Relaxed structures: ZnSb2Te

In ZnSb2Te, every Sb atom was replaced by P, As or Bi. Each began in the structure of ZnSb2Te, and the atoms and the lattice relaxed within its symmetry.

ZnSb2Te (R3m), relaxed in optB86b-vdW+U (VASP):
{"group": "R3m", "cell": {"a": 4.269, "c": 23.73}, "sites": [["Sb", "3a", 0, 0, 0.1139], ["Sb", "3a", 0, 0, 0.8461], ["Te", "3a", 0, 0, 0.628], ["Zn", "3a", 0, 0, 0.9998]]}

ZnSb2Te (R3m), relaxed in SCAN+rVV10 (VASP):
{"group": "R3m", "cell": {"a": 4.237, "c": 23.603}, "sites": [["Sb", "3a", 0, 0, 0.1133], ["Sb", "3a", 0, 0, 0.8452], ["Te", "3a", 0, 0, 0.6287], ["Zn", "3a", 0, 0, 0.0006]]}

ZnSb2Te (R3m), relaxed in vdW-DF2 (SIESTA):
{"group": "R3m", "cell": {"a": 4.48, "c": 25.571}, "sites": [["Sb", "3a", 0, 0, 0.1138], ["Sb", "3a", 0, 0, 0.8422], ["Te", "3a", 0, 0, 0.6316], ["Zn", "3a", 0, 0, 0.0002]]}

ZnP2Te (R3m), relaxed in rev-vdW-DF2 (Quantum ESPRESSO):
{"group": "R3m", "cell": {"a": 3.852, "c": 20.638}, "sites": [["P", "3a", 0, 0, 0.16], ["P", "3a", 0, 0, 0.8752], ["Te", "3a", 0, 0, 0.3892], ["Zn", "3a", 0, 0, 0.9878]]}

ZnP2Te (R3m), relaxed in SCAN+rVV10 (VASP):
{"group": "R3m", "cell": {"a": 3.812, "c": 20.464}, "sites": [["P", "3a", 0, 0, 0.1601], ["P", "3a", 0, 0, 0.8755], ["Te", "3a", 0, 0, 0.3883], ["Zn", "3a", 0, 0, 0.9884]]}

ZnP2Te (R3m), relaxed in vdW-DF2 (SIESTA) (doubtful: it relaxed to a cell whose proportions differ from the given one's by over 8%):
{"group": "R3m", "cell": {"a": 3.98, "c": 23.163}, "sites": [["P", "3a", 0, 0, 0.1686], ["P", "3a", 0, 0, 0.8793], ["Te", "3a", 0, 0, 0.3793], ["Zn", "3a", 0, 0, 0.985]]}

ZnAs2Te (R3m), relaxed in SCAN+rVV10 (VASP):
{"group": "R3m", "cell": {"a": 3.991, "c": 21.386}, "sites": [["As", "3a", 0, 0, 0.1582], ["As", "3a", 0, 0, 0.8795], ["Te", "3a", 0, 0, 0.3814], ["Zn", "3a", 0, 0, 0.9932]]}

ZnAs2Te (R3m), relaxed in vdW-DF2 (SIESTA):
{"group": "R3m", "cell": {"a": 4.235, "c": 23.198}, "sites": [["As", "3a", 0, 0, 0.1194], ["As", "3a", 0, 0, 0.8385], ["Te", "3a", 0, 0, 0.6236], ["Zn", "3a", 0, 0, 0.0063]]}

ZnBi2Te (R3m), relaxed in rev-vdW-DF2 (Quantum ESPRESSO):
{"group": "R3m", "cell": {"a": 4.38, "c": 24.432}, "sites": [["Bi", "3a", 0, 0, 0.1525], ["Bi", "3a", 0, 0, 0.8874], ["Te", "3a", 0, 0, 0.3697], ["Zn", "3a", 0, 0, 0.0026]]}

ZnBi2Te (R3m), relaxed in optB86b-vdW+U (VASP):
{"group": "R3m", "cell": {"a": 4.373, "c": 24.4}, "sites": [["Bi", "3a", 0, 0, 0.1524], ["Bi", "3a", 0, 0, 0.8875], ["Te", "3a", 0, 0, 0.3692], ["Zn", "3a", 0, 0, 0.0031]]}

ZnBi2Te (R3m), relaxed in SCAN+rVV10 (VASP):
{"group": "R3m", "cell": {"a": 4.343, "c": 24.209}, "sites": [["Bi", "3a", 0, 0, 0.1534], ["Bi", "3a", 0, 0, 0.8881], ["Te", "3a", 0, 0, 0.3684], ["Zn", "3a", 0, 0, 0.0023]]}

ZnBi2Te (R3m), relaxed in vdW-DF2 (SIESTA):
{"group": "R3m", "cell": {"a": 4.586, "c": 26.144}, "sites": [["Bi", "3a", 0, 0, 0.1129], ["Bi", "3a", 0, 0, 0.8444], ["Te", "3a", 0, 0, 0.633], ["Zn", "3a", 0, 0, 0.9974]]}

ZnBi2Te (R3m), held on the lattice of ZnSb2Te, relaxed in r2SCAN+D3(BJ) (VASP):
{"group": "R3m", "cell": {"a": 4.24, "c": 23.902}, "sites": [["Bi", "3a", 0, 0, 0.1516], ["Bi", "3a", 0, 0, 0.8884], ["Te", "3a", 0, 0, 0.3704], ["Zn", "3a", 0, 0, 0.0019]]}

ZnBi2Te (R3m), held on the lattice of ZnSb2Te, relaxed in SCAN+rVV10 (VASP):
{"group": "R3m", "cell": {"a": 4.244, "c": 23.534}, "sites": [["Bi", "3a", 0, 0, 0.1119], ["Bi", "3a", 0, 0, 0.849], ["Te", "3a", 0, 0, 0.629], ["Zn", "3a", 0, 0, 0.9979]]}

ZnBi2Te (R3m), held on the lattice of ZnSb2Te, relaxed in vdW-DF2 (SIESTA):
{"group": "R3m", "cell": {"a": 4.481, "c": 25.57}, "sites": [["Bi", "3a", 0, 0, 0.1125], ["Bi", "3a", 0, 0, 0.8464], ["Te", "3a", 0, 0, 0.6306], ["Zn", "3a", 0, 0, 0.9983]]}
